Relaxed structures from a DFT study of Zr on Hf's site in HfSiO4 (I41/amd)

They can include metastable forms and reference structures, such as a clean host or a free molecule. Learned potentials proposed many of the starting structures, and made any amorphous part.

A periodic cell (Hf15O64Si16Zr), relaxed in r2SCAN:
96
Lattice="6.5812 -6.5812 5.9708 6.5812 6.5812 5.9708 -6.5812 -6.5812 5.9708" pbc="T T T"
O -1.218 -1.645 2.653
O 1.218 -1.645 2.653
Si 0 -1.646 3.731
Hf 3.292 1.646 3.732
O 3.287 -2.863 4.143
O 3.287 -0.428 4.143
O 0 -2.864 4.809
O -0.001 -0.428 4.809
Hf 0.002 -4.937 5.227
Si 3.281 -1.646 5.22
O -4.509 -4.937 5.638
O -2.072 -4.937 5.637
O 2.073 -4.936 5.639
O 4.508 -4.936 5.638
O 2.073 1.644 5.637
O 4.51 1.644 5.637
O 2.066 -1.646 6.301
O 4.491 -1.647 6.306
Si -3.29 -4.936 6.716
Si 3.291 -4.937 6.717
Hf 0.001 -1.647 6.718
Zr 6.581 -1.646 6.716
Si 3.291 1.644 6.715
Hf 6.581 4.934 6.716
O 0 -6.155 7.131
O 6.582 -6.163 7.131
O 0 -3.719 7.13
O 6.583 -3.735 7.127
O 6.582 0.444 7.128
O 6.583 2.872 7.134
O -3.291 -6.154 7.794
O 3.292 -6.155 7.796
O -3.291 -3.72 7.796
O 3.291 -3.717 7.796
O 3.291 0.427 7.796
O 3.291 2.861 7.795
Hf -3.292 -8.228 8.207
Hf 3.291 -8.229 8.205
Si 0.001 -4.937 8.208
Si 6.581 -4.947 8.211
Hf 3.287 -1.643 8.21
Si 6.583 1.656 8.212
O -1.22 -8.227 8.619
O 1.22 -8.228 8.621
O -1.217 -1.646 8.623
O 1.218 -1.646 8.624
O 5.356 -1.646 8.637
O 7.805 -1.645 8.636
O -1.217 -4.935 9.287
O 1.218 -4.934 9.288
O 5.363 -4.94 9.29
O 7.799 -4.942 9.289
O 5.365 1.647 9.29
O 7.8 1.647 9.29
Si 0 -8.227 9.695
Hf 3.289 -4.936 9.701
Si 0 -1.646 9.702
Si 6.581 -1.647 9.707
Hf 3.292 1.644 9.701
Hf 9.871 1.643 9.703
O 3.294 -9.445 10.113
O 3.294 -7.01 10.115
O 3.288 -2.864 10.115
O 9.875 -2.865 10.116
O 3.288 -0.427 10.117
O 9.876 -0.428 10.116
O 0.001 -9.451 10.765
O 0.002 -7.004 10.766
O 0 -2.864 10.78
O 6.581 -2.865 10.784
O 0.001 -0.429 10.78
O 6.58 -0.428 10.784
Hf -0.003 -11.521 11.192
Si 3.302 -8.228 11.191
Hf 0 -4.934 11.194
Hf 6.583 -4.937 11.198
Si 3.29 -1.646 11.194
Si 9.873 -1.647 11.194
O 2.074 -4.937 11.607
O 4.508 -4.937 11.608
O 2.091 -8.228 12.275
O 4.517 -8.227 12.272
O 2.073 -1.647 12.274
O 4.509 -1.647 12.272
O 8.655 -1.646 12.272
O 11.09 -1.646 12.273
Si 3.29 -4.937 12.687
Hf 6.583 -1.645 12.687
O 6.582 -6.155 13.101
O 6.582 -3.719 13.103
O 3.291 -6.156 13.765
O 3.291 -3.719 13.766
Hf 3.293 -8.228 14.183
Si 6.582 -4.938 14.18
O 5.362 -4.94 15.256
O 7.8 -4.939 15.259

A periodic cell (Hf15O64Si16Zr, charge +2), relaxed in r2SCAN:
96
Lattice="6.5812 -6.5812 5.9708 6.5812 6.5812 5.9708 -6.5812 -6.5812 5.9708" pbc="T T T"
O -1.195 -1.684 2.637
O 1.229 -1.652 2.686
Si -0.008 -1.664 3.742
Hf 3.285 1.628 3.744
O 3.289 -2.849 4.147
O 3.252 -0.423 4.153
O -0.06 -2.863 4.843
O -0.068 -0.458 4.836
Hf -0.012 -4.947 5.222
Si 3.221 -1.639 5.22
O -2.083 -4.919 5.643
O 2.064 -4.884 5.625
O 4.505 -4.916 5.635
O 2.083 1.644 5.649
O 4.524 1.614 5.639
O -4.52 -4.906 5.652
O 2.019 -1.659 6.309
O 4.445 -1.592 6.301
Si -3.297 -4.907 6.729
Si 3.281 -4.905 6.704
Hf -0.012 -1.663 6.711
Si 3.305 1.635 6.723
Hf 6.617 4.931 6.748
Zr 6.401 -1.732 6.821
O 0.039 -6.169 7.124
O 6.581 -6.178 7.145
O 6.533 0.417 7.089
O 6.594 2.852 7.13
O 6.597 -3.756 7.16
O -0.052 -3.725 7.162
O -3.274 -6.13 7.808
O 3.274 -6.134 7.755
O -3.33 -3.683 7.813
O 3.302 -3.689 7.794
O 3.277 0.421 7.809
O 3.328 2.856 7.793
Hf 3.346 -8.219 8.144
Hf -3.282 -8.212 8.227
Si 0.01 -4.964 8.216
Si 6.593 -4.979 8.237
Si 6.567 1.62 8.202
Hf 3.244 -1.626 8.255
O 1.273 -8.373 8.567
O 1.213 -1.655 8.62
O 7.816 -1.661 8.561
O -1.195 -1.647 8.624
O -1.172 -8.129 8.718
O 5.353 -1.673 8.675
O -1.175 -5.039 9.345
O 7.804 -4.979 9.314
O 1.227 -4.925 9.298
O 5.373 -4.928 9.3
O 5.357 1.623 9.289
O 7.784 1.631 9.281
Si 0.097 -8.426 9.642
Hf 3.312 -4.884 9.683
Si 6.625 -1.662 9.704
Si 0.021 -1.643 9.709
Hf 3.285 1.649 9.71
Hf 9.858 1.671 9.701
O 3.402 -6.959 9.99
O 3.245 -9.421 10.102
O 9.92 -2.861 10.142
O 3.292 -2.838 10.134
O 3.284 -0.417 10.138
O 9.895 -0.424 10.14
O -0.092 -9.501 10.807
O 0.596 -7.167 10.802
O 0.012 -2.856 10.79
O 6.639 -2.873 10.781
O 0.018 -0.447 10.794
O 6.627 -0.442 10.769
Si 3.255 -8.134 11.044
Hf -0.011 -11.581 11.204
Hf 6.577 -4.951 11.21
Hf 0.033 -4.836 11.216
Si 3.313 -1.629 11.224
Si 9.907 -1.641 11.216
O 2.084 -4.923 11.609
O 4.507 -4.944 11.616
O 1.655 -7.781 11.697
O 4.182 -8.202 12.339
O 2.098 -1.639 12.306
O 4.536 -1.636 12.3
O 8.684 -1.644 12.265
O 11.126 -1.642 12.276
Si 3.295 -4.936 12.701
Hf 6.611 -1.655 12.66
O 6.572 -6.178 13.101
O 6.547 -3.728 13.113
O 3.235 -6.166 13.777
O 3.315 -3.716 13.781
Si 6.567 -4.96 14.181
Hf 3.358 -8.209 14.32
O 5.352 -4.981 15.261
O 7.784 -4.932 15.264

A periodic cell (Hf15O64Si16Zr, charge -2), relaxed in r2SCAN:
96
Lattice="6.5812 -6.5812 5.9708 6.5812 6.5812 5.9708 -6.5812 -6.5812 5.9708" pbc="T T T"
O -1.21 -1.644 2.658
O 1.224 -1.642 2.651
Si 0.01 -1.644 3.728
Hf 3.29 1.635 3.728
O 3.275 -2.868 4.129
O 3.28 -0.438 4.143
O 0.007 -2.865 4.796
O 0.011 -0.431 4.808
Hf 0.008 -4.935 5.223
Si 3.264 -1.659 5.216
O -4.495 -4.933 5.638
O -2.067 -4.931 5.635
O 2.083 -4.933 5.643
O 4.51 -4.931 5.629
O 2.081 1.645 5.644
O 4.508 1.656 5.627
O 2.05 -1.66 6.293
O 4.456 -1.662 6.3
Si -3.28 -4.934 6.714
Si 3.303 -4.932 6.714
Hf 0.002 -1.652 6.716
Zr 6.58 -1.658 6.712
Si 3.302 1.647 6.713
Hf 6.584 4.927 6.71
O -0.003 -6.158 7.128
O 6.579 -6.188 7.133
O 6.581 -3.782 7.13
O 0 -3.732 7.134
O 6.573 0.467 7.113
O 6.58 2.874 7.141
O -3.282 -6.156 7.781
O 3.303 -6.154 7.783
O -3.271 -3.73 7.802
O 3.301 -3.727 7.801
O 3.301 0.43 7.787
O 3.302 2.858 7.794
Hf -3.287 -8.229 8.204
Hf 3.3 -8.228 8.204
Si 6.58 -4.977 8.212
Si 0 -4.947 8.209
Hf 3.304 -1.648 8.194
Si 6.579 1.652 8.209
O -1.211 -8.222 8.616
O 1.224 -8.218 8.607
O -1.206 -1.645 8.628
O 1.228 -1.639 8.622
O 5.363 -1.645 8.662
O 7.823 -1.638 8.654
O 5.369 -4.963 9.296
O 7.799 -4.961 9.287
O -1.214 -4.946 9.287
O 1.222 -4.94 9.278
O 5.369 1.639 9.294
O 7.799 1.639 9.284
Si 0.01 -8.221 9.688
Hf 3.293 -4.945 9.7
Si 0.013 -1.64 9.699
Si 6.596 -1.644 9.712
Hf 3.292 1.637 9.7
Hf 9.874 1.637 9.698
O 3.299 -9.449 10.101
O 3.295 -7.019 10.117
O 3.288 -2.869 10.108
O 9.874 -2.87 10.109
O 3.289 -0.436 10.12
O 9.881 -0.435 10.121
O 0.009 -9.457 10.733
O 0.015 -6.994 10.747
O 0.009 -2.862 10.768
O 6.592 -2.868 10.78
O 0.011 -0.427 10.778
O 6.594 -0.43 10.792
Hf 0.008 -11.513 11.203
Si 3.31 -8.241 11.189
Hf 0.008 -4.942 11.202
Hf 6.589 -4.941 11.193
Si 3.291 -1.658 11.188
Si 9.872 -1.658 11.188
O 2.086 -4.927 11.609
O 4.514 -4.932 11.606
O 2.124 -8.253 12.284
O 4.531 -8.24 12.258
O 2.081 -1.662 12.271
O 4.508 -1.659 12.262
O 8.66 -1.66 12.268
O 11.086 -1.659 12.266
Si 3.301 -4.935 12.685
Hf 6.585 -1.653 12.684
O 6.577 -6.155 13.095
O 6.582 -3.73 13.108
O 3.304 -6.152 13.757
O 3.304 -3.724 13.766
Hf 3.294 -8.23 14.167
Si 6.581 -4.948 14.181
O 7.802 -4.953 15.25
O 5.366 -4.953 15.258

A periodic cell (Hf15O64Si16Zr, charge -1, atomic moments summing to 0.8 μB), relaxed in r2SCAN:
96
Lattice="6.5812 -6.5812 5.9708 6.5812 6.5812 5.9708 -6.5812 -6.5812 5.9708" pbc="T T T"
O -1.219 -1.646 2.656
O 1.219 -1.646 2.657
Si 0 -1.646 3.731
Hf 3.288 1.644 3.727
O 3.273 -2.862 4.135
O 3.274 -0.429 4.136
O 0 -2.865 4.805
O 0 -0.428 4.806
Hf 0 -4.933 5.225
Si 3.255 -1.646 5.219
O -4.499 -4.943 5.633
O -2.071 -4.936 5.643
O 2.072 -4.936 5.642
O 4.499 -4.943 5.631
O 2.072 1.645 5.641
O 4.5 1.652 5.63
O 2.035 -1.646 6.292
O 4.431 -1.647 6.313
Si -3.291 -4.936 6.717
Si 3.291 -4.936 6.716
Hf 0 -1.645 6.721
Zr 6.583 -1.647 6.717
Si 3.291 1.644 6.715
Hf 6.584 4.937 6.712
O 0 -6.152 7.136
O 6.581 -6.193 7.142
O 6.581 -3.797 7.121
O 0 -3.726 7.132
O 6.581 0.504 7.119
O 6.581 2.901 7.142
O -3.29 -6.157 7.789
O 3.291 -6.156 7.79
O -3.283 -3.728 7.801
O 3.284 -3.729 7.802
O 3.285 0.436 7.801
O 3.292 2.862 7.791
Hf -3.295 -8.228 8.207
Hf 3.295 -8.228 8.21
Si 6.582 -4.973 8.215
Si 0 -4.937 8.215
Hf 3.305 -1.647 8.192
Si 6.582 1.68 8.214
O -1.221 -8.227 8.608
O 1.221 -8.227 8.608
O -1.22 -1.646 8.628
O 1.22 -1.646 8.627
O 5.341 -1.645 8.678
O 7.822 -1.645 8.678
O 5.365 -4.955 9.298
O 7.798 -4.955 9.299
O -1.221 -4.932 9.287
O 1.222 -4.932 9.286
O 5.365 1.662 9.297
O 7.798 1.662 9.298
Si 0 -8.228 9.687
Hf 3.292 -4.937 9.704
Si 0 -1.646 9.702
Si 6.581 -1.646 9.716
Hf 3.291 1.645 9.705
Hf 9.872 1.646 9.699
O 3.31 -9.444 10.105
O 3.309 -7.01 10.106
O 3.286 -2.867 10.117
O 9.878 -2.867 10.117
O 3.286 -0.424 10.117
O 9.878 -0.425 10.117
O 0 -9.467 10.726
O 0 -6.988 10.726
O -0.001 -2.866 10.776
O 6.582 -2.867 10.795
O 0 -0.427 10.777
O 6.582 -0.426 10.796
Hf 0.002 -11.505 11.214
Si 3.327 -8.228 11.189
Hf 0.003 -4.952 11.213
Hf 6.58 -4.941 11.195
Si 3.291 -1.646 11.188
Si 9.872 -1.646 11.189
O 2.082 -4.93 11.603
O 4.51 -4.937 11.614
O 2.151 -8.228 12.282
O 4.548 -8.228 12.261
O 2.081 -1.647 12.271
O 4.507 -1.646 12.267
O 8.657 -1.647 12.268
O 11.082 -1.647 12.273
Si 3.29 -4.938 12.688
Hf 6.581 -1.647 12.687
O 6.582 -6.146 13.102
O 6.582 -3.721 13.107
O 3.297 -6.147 13.771
O 3.29 -3.718 13.761
Hf 3.276 -8.228 14.159
Si 6.581 -4.936 14.186
O 5.361 -4.942 15.258
O 7.803 -4.942 15.257

A periodic cell (Hf15O64Si16Zr, charge +1, atomic moments summing to 0.9 μB), relaxed in r2SCAN:
96
Lattice="6.5812 -6.5812 5.9708 6.5812 6.5812 5.9708 -6.5812 -6.5812 5.9708" pbc="T T T"
O -1.214 -1.679 2.642
O 1.216 -1.678 2.643
Si 0 -1.676 3.713
Hf 3.307 1.651 3.73
O 3.308 -2.854 4.138
O 3.233 -0.408 4.159
O -0.001 -2.864 4.813
O -0.001 -0.449 4.782
Hf 0 -4.903 5.194
Si 3.279 -1.637 5.219
O -2.065 -4.924 5.628
O 2.064 -4.924 5.629
O 2.033 1.702 5.643
O 4.486 1.671 5.634
O -4.501 -4.939 5.653
O 4.5 -4.939 5.654
O 4.485 -1.665 6.309
O 2.054 -1.637 6.294
Si -3.277 -4.927 6.717
Si 3.277 -4.926 6.718
Zr 6.576 -1.7 6.686
Hf -0.001 -1.636 6.72
Si 3.266 1.661 6.713
Hf 6.581 4.905 6.714
O 6.582 -6.198 7.14
O 0 -6.082 7.077
O 6.581 -3.773 7.091
O -0.001 -3.676 7.143
O 6.587 0.388 7.125
O 6.583 2.836 7.105
O -3.286 -6.143 7.796
O 3.285 -6.143 7.795
O -3.265 -3.715 7.8
O 3.264 -3.714 7.801
O 3.293 0.432 7.781
O 3.243 2.867 7.808
Hf -3.298 -8.208 8.215
Hf 3.301 -8.208 8.209
Si 6.581 -4.965 8.184
Si 0.001 -4.905 8.207
Hf 3.292 -1.639 8.204
Si 6.584 1.624 8.189
O 5.363 -1.718 8.647
O 7.798 -1.72 8.646
O -1.21 -1.591 8.607
O 1.208 -1.591 8.608
O -1.249 -8.038 8.67
O 1.257 -8.045 8.655
Si 0.006 -8.856 9.233
O -1.21 -4.931 9.288
O 1.21 -4.925 9.288
O 5.368 -4.943 9.264
O 7.794 -4.943 9.264
O 5.37 1.644 9.267
O 7.795 1.647 9.271
Hf 3.273 -4.93 9.699
Si 6.581 -1.702 9.717
Si -0.001 -1.632 9.69
Hf 3.299 1.64 9.707
Hf 9.864 1.639 9.71
O 3.272 -9.435 10.108
O 3.348 -6.989 10.128
O 3.278 -2.858 10.111
O 9.886 -2.859 10.109
O 3.318 -0.431 10.115
O 9.847 -0.431 10.112
O 0.001 -9.545 10.671
O -0.001 -2.856 10.753
O 0 -0.473 10.824
O 6.581 -0.436 10.752
O 0 -6.933 10.942
O 6.58 -2.88 10.876
Hf 6.581 -5.004 11.076
Hf -0.001 -11.612 11.232
Si 3.299 -8.218 11.189
Hf -0.003 -4.88 11.174
Si 3.298 -1.646 11.193
Si 9.868 -1.647 11.189
O 2.093 -4.911 11.604
O 4.547 -4.878 11.614
O 2.09 -8.242 12.277
O 4.523 -8.219 12.264
O 2.083 -1.652 12.276
O 11.081 -1.652 12.273
O 4.522 -1.64 12.271
O 8.642 -1.641 12.264
Hf 6.584 -1.483 12.624
Si 3.314 -4.919 12.683
O 6.58 -5.97 13.016
O 3.287 -6.148 13.751
O 3.339 -3.714 13.779
O 6.58 -3.405 13.805
Hf 3.286 -8.22 14.174
Si 6.581 -4.983 14.281
O 5.353 -5.105 15.319
O 7.81 -5.104 15.319

A periodic cell (Hf41O168Si42Zr), relaxed in r2SCAN:
252
Lattice="-13.1625 0 5.9708 -6.5812 -13.1625 0 3.2906 3.2906 14.927" pbc="T T T"
O -4.487 -8.227 0.337
Si -3.291 -4.937 0.746
O -6.582 -12.748 1.161
O -6.582 -10.321 1.159
O -9.872 -12.733 1.825
O -3.29 -6.152 1.827
O -3.291 -3.72 1.826
Si -6.581 -11.533 2.242
Si -6.581 -4.92 2.241
Hf -3.291 -1.645 2.239
O -7.803 -8.226 2.668
O -5.358 -8.226 2.67
O -5.365 -1.642 2.652
O -1.217 -1.648 2.652
O -11.947 -11.516 3.32
O -7.797 -11.523 3.32
O -7.798 -4.929 3.32
O -5.365 -4.93 3.32
Hf -9.873 -11.517 3.732
Si -6.582 -8.226 3.741
Hf -9.873 -4.935 3.732
Hf -3.29 -4.935 3.733
Si -6.581 -1.643 3.732
O -9.874 -9.444 4.146
O -9.874 -7.009 4.146
O -3.287 -7.01 4.145
O -9.872 -2.862 4.145
O -3.29 -2.861 4.144
O -3.29 -0.429 4.145
O -13.161 -9.443 4.811
O -6.58 -9.445 4.816
O -13.161 -7.011 4.811
O -6.581 -7.008 4.817
O -6.581 -2.86 4.811
O -6.582 -0.427 4.812
O -0.001 -0.431 4.812
Hf -13.163 -11.516 5.226
Hf -6.581 -11.519 5.227
Si -9.871 -8.226 5.224
Hf -13.163 -4.938 5.224
Hf -6.581 -4.934 5.226
Si -9.872 -1.646 5.225
Si -3.29 -1.645 5.224
O -17.668 -11.518 5.637
O -15.237 -11.517 5.639
O -11.088 -11.517 5.638
O -8.656 -11.517 5.638
O -11.089 -4.936 5.637
O -8.656 -4.935 5.638
O -4.507 -4.935 5.637
O -2.074 -4.936 5.637
O -15.223 -8.227 6.303
O -11.086 -8.226 6.305
O -8.655 -8.226 6.304
O -4.506 -8.227 6.304
O -11.088 -1.647 6.304
O -8.655 -1.645 6.304
O -4.507 -1.645 6.303
O -2.075 -1.645 6.304
Si -16.454 -11.517 6.718
Si -9.872 -11.517 6.717
Hf -13.157 -8.227 6.718
Hf -6.581 -8.227 6.719
Si -9.872 -4.936 6.717
Si -3.291 -4.936 6.717
Hf -13.163 -1.652 6.716
Hf -6.581 -1.645 6.716
O -13.161 -10.301 7.132
O -6.581 -10.301 7.132
O -13.162 -6.154 7.13
O -6.582 -6.152 7.131
O -13.163 -3.723 7.13
O -6.582 -3.719 7.13
O -6.581 0.429 7.131
O 0 0.428 7.131
O -16.452 -10.302 7.799
O -9.871 -10.3 7.797
O -9.872 -6.152 7.797
O -3.291 -6.152 7.796
O -9.872 -3.72 7.797
O -3.291 -3.719 7.796
O -9.871 0.429 7.797
O -3.291 0.429 7.796
Si -13.162 -11.517 8.211
Hf -16.446 -8.227 8.208
Hf -9.87 -8.227 8.21
Hf -3.291 -8.227 8.21
Si -13.163 -4.938 8.21
Si -6.582 -4.935 8.21
Hf -9.872 -1.645 8.21
Hf -3.291 -1.645 8.21
Si 0 1.645 8.211
O -14.376 -8.227 8.624
O -11.944 -8.227 8.625
O -7.797 -8.226 8.624
O -5.365 -8.226 8.623
O -11.946 -1.649 8.624
O -7.797 -1.645 8.622
O -5.365 -1.645 8.622
O -1.216 -1.646 8.622
O -18.528 -11.524 9.292
O -14.378 -11.518 9.291
O -11.946 -11.517 9.29
O -14.379 -4.937 9.29
O -11.947 -4.937 9.29
O -7.799 -4.936 9.289
O -5.366 -4.935 9.288
O -1.217 1.644 9.289
O 1.216 1.644 9.29
Hf -16.452 -11.518 9.704
Si -13.16 -8.227 9.704
Si -6.581 -8.227 9.703
Hf -9.873 -4.936 9.702
Hf -3.292 -4.936 9.7
Si -13.163 -1.648 9.703
Si -6.581 -1.645 9.702
Si 0 -1.646 9.702
Hf -3.291 1.646 9.702
O -16.45 -9.443 10.117
O -9.872 -9.442 10.116
O -9.872 -7.01 10.116
O -3.291 -7.011 10.116
O -9.872 -2.862 10.116
O -3.291 -2.861 10.115
O -9.871 -0.429 10.116
O -3.291 -0.428 10.115
O -13.161 -9.443 10.783
O -6.582 -9.444 10.782
O -13.162 -7.011 10.783
O -6.581 -7.01 10.782
O -13.163 -2.863 10.783
O -6.582 -2.861 10.781
O -6.582 -0.429 10.781
O 0 -0.429 10.781
Si -16.452 -8.226 11.196
Si -9.873 -8.226 11.196
Si -3.291 -8.228 11.196
Hf -13.163 -4.936 11.195
Hf -6.582 -4.935 11.193
Si -9.872 -1.646 11.195
Si -3.291 -1.644 11.195
Hf -6.581 1.645 11.196
Hf 0 1.645 11.195
O -17.669 -11.518 11.609
O -15.236 -11.517 11.609
O -11.09 -4.936 11.607
O -8.657 -4.936 11.608
O -4.508 -4.935 11.605
O -2.075 -4.936 11.604
O -4.507 1.646 11.608
O -2.075 1.647 11.607
O 2.074 1.644 11.607
O -15.237 -8.227 12.276
O -11.089 -8.226 12.275
O -8.656 -8.226 12.275
O -4.508 -8.23 12.275
O -11.088 -1.646 12.275
O -8.656 -1.645 12.275
O -4.508 -1.642 12.273
O -2.074 -1.642 12.273
Hf -13.163 -8.227 12.689
Hf -6.583 -8.228 12.687
Si -9.875 -4.935 12.687
Si -3.291 -4.936 12.682
Hf -13.163 -1.646 12.688
Hf -6.582 -1.644 12.686
Hf -0.001 -1.645 12.687
Si -9.872 1.645 12.688
Si -3.291 1.648 12.687
O -13.163 -10.301 13.102
O -6.582 -10.301 13.101
O -13.164 -6.153 13.101
O -6.587 -6.152 13.1
O -13.163 -3.72 13.101
O -6.587 -3.72 13.1
O -6.582 0.429 13.101
O 0 0.429 13.1
O -16.454 -10.301 13.767
O -9.872 -10.298 13.767
O -9.876 -6.151 13.766
O -3.292 -6.16 13.752
O -9.876 -3.719 13.767
O -3.291 -3.712 13.752
O -9.872 0.428 13.768
O -3.291 0.432 13.767
Hf -9.873 -8.224 14.181
Hf -3.289 -8.233 14.182
Si -13.165 -4.936 14.18
Si -6.597 -4.936 14.179
Hf -9.873 -1.646 14.181
Hf -3.29 -1.639 14.179
Si -6.582 1.645 14.181
Si 0 1.645 14.18
O -14.379 -8.227 14.594
O -11.947 -8.227 14.595
O -7.798 -8.226 14.593
O -5.365 -8.227 14.592
O -11.947 -1.645 14.593
O -7.797 -1.646 14.593
O -5.366 -1.645 14.593
O -1.215 -1.644 14.593
O -14.381 -4.936 15.259
O -11.95 -4.936 15.26
O -7.812 -4.935 15.259
O -5.385 -4.935 15.262
O -7.798 1.644 15.261
O -5.366 1.646 15.26
O -1.216 1.647 15.26
O 1.216 1.643 15.26
Si -13.163 -8.227 15.674
Si -6.581 -8.226 15.672
Hf -9.878 -4.936 15.674
Zr -3.289 -4.936 15.673
Si -6.581 -1.645 15.673
Hf -9.872 1.645 15.673
Hf -3.291 1.652 15.672
O -16.453 -9.443 16.086
O -9.872 -9.439 16.087
O -9.874 -7.009 16.087
O -9.873 -2.862 16.086
O -3.291 -2.84 16.084
O -9.872 -0.429 16.086
O -3.29 -0.415 16.087
O -13.163 -9.443 16.753
O -13.164 -7.011 16.753
O -6.582 -7.012 16.753
O -13.163 -2.862 16.752
O -6.582 -2.862 16.753
O -6.581 -0.429 16.753
Si -9.873 -8.224 17.167
Hf -13.164 -4.936 17.165
Hf -6.586 -4.938 17.166
Si -9.873 -1.646 17.166
Hf -6.581 1.646 17.166
O -11.09 -4.936 17.58
O -8.657 -4.936 17.579
O -8.656 1.643 17.579
O -4.507 1.649 17.579
O -15.237 -8.231 18.246
O -11.089 -8.226 18.247
O -11.089 -1.646 18.245
O -8.656 -1.646 18.245
Hf -13.163 -8.227 18.659
Si -9.872 -4.937 18.659
Si -9.872 1.643 18.658
O -13.157 -6.152 19.072
O -13.158 -3.72 19.071
O -6.582 2.861 19.072
O -9.872 0.426 19.737
O -9.873 2.858 19.738
Si -13.149 -4.935 20.151
O -11.946 -1.645 20.565
